Relaxed structures: YOCl

In YOCl, one Y atom in 8 was replaced by Sr, Zr or Ba. All runs used one cell of 24 atoms, in which the atoms and the lattice relaxed.

YOCl (P4/nmm), relaxed in r2SCAN (VASP):
{"group": "P4/nmm", "origin": 2, "cell": {"a": 3.892, "c": 6.695}, "sites": [["Cl", "2c", 0.25, 0.25, 0.6297], ["O", "2a", 0.25, 0.75, 0], ["Y", "2c", 0.25, 0.25, 0.1665]]}

Sr substituting for Y in YOCl (P4/nmm), 1 in 8, spin-polarized, relaxed in r2SCAN (VASP):
{"group": "I4mm", "cell": {"a": 7.784, "c": 13.727}, "sites": [["Cl", "2a", 0, 0, 0.4291], ["Cl", "2a", 0, 0, 0.9289], ["Cl", "4b", 0, 0.5, 0.4365], ["Cl", "8c", 0.2419, 0.2419, 0.0663], ["O", "8d", 0, 0.2491, 0.2505], ["O", "8d", 0, 0.2601, 0.7543], ["Sr", "2a", 0, 0, 0.6481], ["Y", "2a", 0, 0, 0.1679], ["Y", "4b", 0, 0.5, 0.1677], ["Y", "8c", 0.2483, 0.2483, 0.8333]]}

Sr substituting for Y in YOCl (P4/nmm), 1 in 8, spin-polarized, relaxed in LDA (VASP):
{"group": "I4mm", "cell": {"a": 7.666, "c": 13.185}, "sites": [["Cl", "2a", 0, 0, 0.4298], ["Cl", "2a", 0, 0, 0.9322], ["Cl", "4b", 0, 0.5, 0.4391], ["Cl", "8c", 0.2435, 0.2435, 0.0631], ["O", "8d", 0, 0.2486, 0.2497], ["O", "8d", 0, 0.2607, 0.7549], ["Sr", "2a", 0, 0, 0.6506], ["Y", "2a", 0, 0, 0.1639], ["Y", "4b", 0, 0.5, 0.1651], ["Y", "8c", 0.2493, 0.2493, 0.836]]}

Zr substituting for Y in YOCl (P4/nmm), 1 in 8, spin-polarized, relaxed in r2SCAN (VASP):
{"group": "I4mm", "cell": {"a": 7.706, "c": 13.744}, "sites": [["Cl", "2a", 0, 0, 0.4231], ["Cl", "2a", 0, 0, 0.9355], ["Cl", "4b", 0, 0.5, 0.4325], ["Cl", "8c", 0.2468, 0.2468, 0.5674], ["O", "8d", 0, 0.2495, 0.7507], ["O", "8d", 0, 0.2519, 0.2479], ["Y", "2a", 0, 0, 0.1653], ["Y", "4b", 0, 0.5, 0.1644], ["Y", "8c", 0.247, 0.247, 0.3331], ["Zr", "2a", 0, 0, 0.6858]]}

Zr substituting for Y in YOCl (P4/nmm), 1 in 8, spin-polarized, relaxed in LDA (VASP):
{"group": "I4mm", "cell": {"a": 7.591, "c": 13.182}, "sites": [["Cl", "2a", 0, 0, 0.4245], ["Cl", "2a", 0, 0, 0.9397], ["Cl", "4b", 0, 0.5, 0.4355], ["Cl", "8c", 0.243, 0.243, 0.5644], ["O", "8d", 0, 0.2495, 0.7508], ["O", "8d", 0, 0.2524, 0.2475], ["Y", "2a", 0, 0, 0.1637], ["Y", "4b", 0, 0.5, 0.1613], ["Y", "8c", 0.2471, 0.2471, 0.3361], ["Zr", "2a", 0, 0, 0.6832]]}

Ba substituting for Y in YOCl (P4/nmm), 1 in 8, spin-polarized, relaxed in r2SCAN (VASP):
{"group": "I4mm", "cell": {"a": 7.756, "c": 14.519}, "sites": [["Ba", "2a", 0, 0, 0.6398], ["Cl", "2a", 0, 0, 0.4244], ["Cl", "2a", 0, 0, 0.9186], ["Cl", "4b", 0, 0.5, 0.4315], ["Cl", "8c", 0.2307, 0.2307, 0.0718], ["O", "8d", 0, 0.2495, 0.2529], ["O", "8d", 0, 0.2623, 0.7541], ["Y", "2a", 0, 0, 0.1745], ["Y", "4b", 0, 0.5, 0.1728], ["Y", "8c", 0.2474, 0.2474, 0.8297]]}

Ba substituting for Y in YOCl (P4/nmm), 1 in 8, spin-polarized, relaxed in LDA (VASP) (doubtful: it relaxed to a cell whose proportions differ from the given one's by over 8%):
{"group": "I4mm", "cell": {"a": 7.713, "c": 13.33}, "sites": [["Ba", "2a", 0, 0, 0.6454], ["Cl", "2a", 0, 0, 0.424], ["Cl", "2a", 0, 0, 0.9269], ["Cl", "4b", 0, 0.5, 0.4404], ["Cl", "8c", 0.2364, 0.2364, 0.0628], ["O", "8d", 0, 0.249, 0.2506], ["O", "8d", 0, 0.265, 0.7566], ["Y", "2a", 0, 0, 0.1673], ["Y", "4b", 0, 0.5, 0.1667], ["Y", "8c", 0.2495, 0.2495, 0.8355]]}
